Relaxed structures: VSe

In VSe, every Se atom was replaced by O, S or Te. Each began in the structure of VSe, and the atoms and the lattice relaxed within its symmetry.

VSe (Cmcm), spin-polarized, relaxed in WC (SIESTA):
{"group": "Cmcm", "cell": {"a": 3.811, "b": 6.058, "c": 6.006}, "sites": [["Se", "4c", 0, 0.3469, 0.75], ["V", "4a", 0, 0, 0]]}

VO (Cmcm), relaxed in PBEsol (VASP):
{"group": "Cmcm", "cell": {"a": 2.65, "b": 4.577, "c": 5.609}, "sites": [["O", "4c", 0, 0.3337, 0.75], ["V", "4a", 0, 0, 0]]}

VO (Cmcm), relaxed in r2SCAN (our DFT code):
{"group": "Cmcm", "cell": {"a": 2.656, "b": 4.595, "c": 5.661}, "sites": [["O", "4c", 0, 0.3333, 0.75], ["V", "4a", 0, 0, 0]]}

VTe (Cmcm), spin-polarized, relaxed in WC (SIESTA) (doubtful: it relaxed to a cell whose proportions differ from the given one's by over 8%):
{"group": "Cmcm", "cell": {"a": 4.176, "b": 6.992, "c": 5.904}, "sites": [["Te", "4c", 0, 0.338, 0.75], ["V", "4a", 0, 0, 0]]}
